Computed properties of Al4SiGe3P4 (Cm)

Al4SiGe3P4 was derived from AlSiP (R3m) by replacing 75% of the Si by Ge in an ordered pattern.

Method
Structure relaxed by r2SCAN in our DFT code. Relaxed separately: the hybrid HSE06 (our DFT code) and PBEsol (our DFT code).

Computing times, on virtual CPUs of a shared AMD EPYC server
Method | k-points | One run
r2SCAN (our DFT code) | 6×4×6 | 93 s on 1 CPU
PBEsol (our DFT code) | 6×4×6 | 59 s on 1 CPU
DSH+SOC (our DFT code) | 4×2×4 | 4.3 min on 4 CPUs
HSE06 (our DFT code) | 4×3×4 | 85 s on 2 CPUs
One run is the wall time to compute the 12-atom cell from scratch, at fixed geometry with those k-points, plus any analysis of its bands, orbitals and charges, which differs between methods. One run of DSH+SOC (our DFT code) leaves out the run for its permittivity. Semilocal runs correct the energies, forces and stresses of HSE06 (our DFT code) for a coarse k-mesh, and a single run's time leaves them out.

The formation energy's elemental references include orthorhombic P. The HSE06 k-mesh is coarse, which can put its gap about 0.05 eV off.

Structure
data_Al4SiGe3P4
_symmetry_space_group_name_H-M 'Cm'
_symmetry_Int_Tables_number 8
_cell_length_a 19.434
_cell_length_b 3.902
_cell_length_c 6.751
_cell_angle_alpha 90
_cell_angle_beta 96.64
_cell_angle_gamma 90
loop_
_atom_site_label
_atom_site_fract_x
_atom_site_fract_y
_atom_site_fract_z
Al1 0.9972 0 0.9993
Al2 0.4994 0 0.4997
Al3 0.8341 0 0.2785
Al4 0.3342 0 0.7776
Ge1 0.6712 0 0.8876
Ge2 0.1707 0 0.393
Ge3 0.1266 0 0.0418
Si1 0.6285 0 0.5429
P1 0.7936 0 0.9309
P2 0.2932 0 0.4311
P3 0.9568 0 0.3201
P4 0.4567 0 0.8182

Properties
Band gap (eV): r2SCAN gives 0.95, HSE06 gives 1.29, PBEsol gives 0.59
Formation energy (eV/atom): r2SCAN gives −0.423, HSE06 gives −0.418, PBEsol gives −0.318
Volume per atom (Å³): r2SCAN gives 21.19, HSE06 gives 21.19, PBEsol gives 21.09
Bulk modulus (GPa): HSE06 gives 85, PBEsol gives 81

In r2SCAN the gap is indirect; the valence edge is mainly Ge p. AK13 in the program VASP disagrees on the band gap, giving 1.63 eV.

Stability
At 0 K, r2SCAN finds no imaginary vibration at the zone centre. Its r2SCAN energy of mixing from AlSiP and AlGeP in the R3m structure is +9 meV/atom.